Tetragonal Sc2HfGe2 from first principles

The starting structure is a calculated one from the Alexandria database (agm003013551).

Our DFT code relaxed the cell in r2SCAN, with our DFT code's soft PAW datasets, plane waves to 500 eV, Gaussian smearing of 0.1 eV. That geometry also served for the hybrid HSE06 (our DFT code). A copy was also relaxed with PBEsol (our DFT code) and the machine-learned potential PET-OMAD-S.

Computing times, on virtual CPUs of a shared AMD EPYC server
Method | k-points | One run
r2SCAN (our DFT code) | 4×4×8 | 68 s on 1 CPU
r2SCAN (VASP) | 4×4×8 | not given
PBEsol (our DFT code) | 4×4×8 | 35 s on 1 CPU
MVS (VASP) | 4×4×8 | not given
r2SCAN+SOC (our DFT code) | 4×4×8 | 72 s on 2 CPUs
HSE06 (our DFT code) | 4×4×8 | 2.4 min on 6 CPUs
HSEsol (our DFT code) | 4×4×8 | 1.8 min on 6 CPUs
PET-OMAD-S | n/a | under 1 s on 1 CPU
One run is the wall time to compute the 10-atom cell from scratch, at fixed geometry with those k-points, plus any analysis of its bands, orbitals and charges, which differs between methods.

HSE06 tends to make a metal's bands too wide and its moments too large, so a GGA is often nearer to measurement. The density of states is a broadened average over interpolated bands, and can be 20% or more from the value at the Fermi level itself.

Property | r2SCAN | HSE06 | PBEsol | PET-OMAD-S
Formation energy (eV/atom) | −0.787 | n/a | −0.777 | −0.789
Volume per atom (Å³) | 19.66 | n/a | 19.03 | 19.05
Bulk modulus (GPa) | n/a | n/a | 102 | 95
Density of states at E_F (states/eV per atom) | 0.81 | 0.57 | 0.91 | n/a
Shear modulus (GPa) | n/a | n/a | 68 | 61
Debye temperature from elasticity (K) | n/a | n/a | 378 | 360
Highest phonon at Γ (cm⁻¹) | n/a | n/a | 270 | 263

It has no band gap in r2SCAN, and the states at the Fermi level are mainly Hf d and Sc d. It has none in HSE06 or HSEsol either.

At 0 K, PBEsol finds no imaginary vibration at the zone centre.

The crystal is tetragonal, P4/mbm (No. 127), with a = 7.148 Å, c = 3.849 Å. Its sites are Sc 4g (0.332, 0.168, 0); Ge 4h (0.136, 0.364, 1/2); Hf 2b (0, 0, 1/2).